Relaxed structures: MgCu2O3

The amount of P in MgCu2O3 was varied, by putting it in place of one Mg atom in cells of 48 and 24 atoms. In each cell the atoms and the lattice relaxed.

P substituting for Mg in MgCu2O3 (Pmmn), 12.5% P, relaxed in r2SCAN:
{"group": "Amm2", "cell": {"a": 9.439, "b": 8.092, "c": 12.415}, "sites": [["Cu", "4c", 0.3354, 0, 0.2127], ["Cu", "4c", 0.337, 0, 0.9608], ["Cu", "4c", 0.3396, 0, 0.4651], ["Cu", "4c", 0.3506, 0, 0.7195], ["Cu", "8f", 0.1647, 0.2465, 0.5404], ["Cu", "8f", 0.1657, 0.249, 0.2889], ["Mg", "2a", 0, 0, 0.1489], ["Mg", "2a", 0, 0, 0.4034], ["Mg", "2a", 0, 0, 0.6523], ["Mg", "4e", 0.5, 0.2479, 0.3493], ["Mg", "4e", 0.5, 0.2483, 0.0979], ["O", "2b", 0.5, 0, 0.1216], ["O", "2b", 0.5, 0, 0.3695], ["O", "2b", 0.5, 0, 0.608], ["O", "2b", 0.5, 0, 0.8658], ["O", "4c", 0.1249, 0, 0.9952], ["O", "4c", 0.1296, 0, 0.7937], ["O", "4c", 0.1469, 0, 0.276], ["O", "4c", 0.1506, 0, 0.5285], ["O", "4d", 0, 0.2176, 0.8833], ["O", "4d", 0, 0.2496, 0.1308], ["O", "8f", 0.3471, 0.2433, 0.9737], ["O", "8f", 0.3503, 0.2398, 0.7246], ["P", "2a", 0, 0, 0.8944]]}

P substituting for Mg in MgCu2O3 (Pmmn), 12.5% P, relaxed in PBEsol:
{"group": "Amm2", "cell": {"a": 9.411, "b": 8.101, "c": 12.428}, "sites": [["Cu", "4c", 0.334, 0, 0.2123], ["Cu", "4c", 0.336, 0, 0.9604], ["Cu", "4c", 0.339, 0, 0.4654], ["Cu", "4c", 0.3511, 0, 0.7202], ["Cu", "8f", 0.1651, 0.2467, 0.5405], ["Cu", "8f", 0.1662, 0.2491, 0.2887], ["Mg", "2a", 0, 0, 0.1482], ["Mg", "2a", 0, 0, 0.4032], ["Mg", "2a", 0, 0, 0.6521], ["Mg", "4e", 0.5, 0.2473, 0.3496], ["Mg", "4e", 0.5, 0.2476, 0.098], ["O", "2b", 0.5, 0, 0.1247], ["O", "2b", 0.5, 0, 0.3722], ["O", "2b", 0.5, 0, 0.6089], ["O", "2b", 0.5, 0, 0.8681], ["O", "4c", 0.1251, 0, 0.9946], ["O", "4c", 0.1303, 0, 0.7928], ["O", "4c", 0.147, 0, 0.2752], ["O", "4c", 0.1512, 0, 0.5283], ["O", "4d", 0, 0.2178, 0.8813], ["O", "4d", 0, 0.2498, 0.1292], ["O", "8f", 0.3468, 0.242, 0.9742], ["O", "8f", 0.3503, 0.2382, 0.7252], ["P", "2a", 0, 0, 0.8934]]}

P substituting for Mg in MgCu2O3 (Pmmn), 12.5% P, relaxed in HSE06:
{"group": "Amm2", "cell": {"a": 9.428, "b": 8.177, "c": 12.453}, "sites": [["Cu", "4c", 0.3327, 0, 0.2137], ["Cu", "4c", 0.3378, 0, 0.465], ["Cu", "4c", 0.3393, 0, 0.964], ["Cu", "4c", 0.3522, 0, 0.7213], ["Cu", "8f", 0.1647, 0.2432, 0.5387], ["Cu", "8f", 0.166, 0.2483, 0.288], ["Mg", "2a", 0, 0, 0.1444], ["Mg", "2a", 0, 0, 0.4004], ["Mg", "2a", 0, 0, 0.6516], ["Mg", "4e", 0.5, 0.2467, 0.3515], ["Mg", "4e", 0.5, 0.2469, 0.1002], ["O", "2b", 0.5, 0, 0.1269], ["O", "2b", 0.5, 0, 0.3735], ["O", "2b", 0.5, 0, 0.6114], ["O", "2b", 0.5, 0, 0.8698], ["O", "4c", 0.124, 0, 0.9918], ["O", "4c", 0.1291, 0, 0.7923], ["O", "4c", 0.146, 0, 0.2743], ["O", "4c", 0.1502, 0, 0.5262], ["O", "4d", 0, 0.2155, 0.8803], ["O", "4d", 0, 0.2493, 0.6279], ["O", "8f", 0.3469, 0.2333, 0.9754], ["O", "8f", 0.3507, 0.2317, 0.7261], ["P", "2a", 0, 0, 0.8922]]}

P substituting for Mg in MgCu2O3 (Pmmn), 25% P, relaxed in r2SCAN (doubtful):
{"group": "Amm2", "cell": {"a": 9.725, "b": 8.003, "c": 6.026}, "sites": [["Cu", "4c", 0.3408, 0, 0.9389], ["Cu", "4c", 0.3514, 0, 0.4412], ["Cu", "8f", 0.1715, 0.2488, 0.5836], ["Mg", "2a", 0, 0, 0.2962], ["Mg", "4e", 0.5, 0.2496, 0.6988], ["O", "2b", 0.5, 0, 0.2026], ["O", "2b", 0.5, 0, 0.7178], ["O", "4c", 0.1215, 0, 0], ["O", "4c", 0.125, 0, 0.5815], ["O", "4d", 0, 0.2191, 0.7696], ["O", "8f", 0.3511, 0.2456, 0.4499], ["P", "2a", 0, 0, 0.7892]]}

P substituting for Mg in MgCu2O3 (Pmmn), 25% P, relaxed in PBEsol:
{"group": "Amm2", "cell": {"a": 9.659, "b": 8.025, "c": 6.022}, "sites": [["Cu", "4c", 0.3388, 0, 0.9371], ["Cu", "4c", 0.3513, 0, 0.4404], ["Cu", "8f", 0.1721, 0.2484, 0.5854], ["Mg", "2a", 0, 0, 0.2957], ["Mg", "4e", 0.5, 0.2496, 0.6988], ["O", "2b", 0.5, 0, 0.2038], ["O", "2b", 0.5, 0, 0.7242], ["O", "4c", 0.1224, 0, 0.9996], ["O", "4c", 0.1261, 0, 0.5804], ["O", "4d", 0, 0.2191, 0.7668], ["O", "8f", 0.3505, 0.2443, 0.4501], ["P", "2a", 0, 0, 0.7881]]}

P substituting for Mg in MgCu2O3 (Pmmn), 25% P, relaxed in HSE06:
{"group": "Amm2", "cell": {"a": 9.758, "b": 7.998, "c": 6.042}, "sites": [["Cu", "4c", 0.3394, 0, 0.9385], ["Cu", "4c", 0.3544, 0, 0.4425], ["Cu", "8f", 0.1722, 0.2486, 0.5872], ["Mg", "2a", 0, 0, 0.2969], ["Mg", "4e", 0.5, 0.2497, 0.6971], ["O", "2b", 0.5, 0, 0.1972], ["O", "2b", 0.5, 0, 0.7143], ["O", "4c", 0.1204, 0, 0.0001], ["O", "4c", 0.124, 0, 0.5843], ["O", "4d", 0, 0.2175, 0.7685], ["O", "8f", 0.3511, 0.2416, 0.4477], ["P", "2a", 0, 0, 0.7899]]}
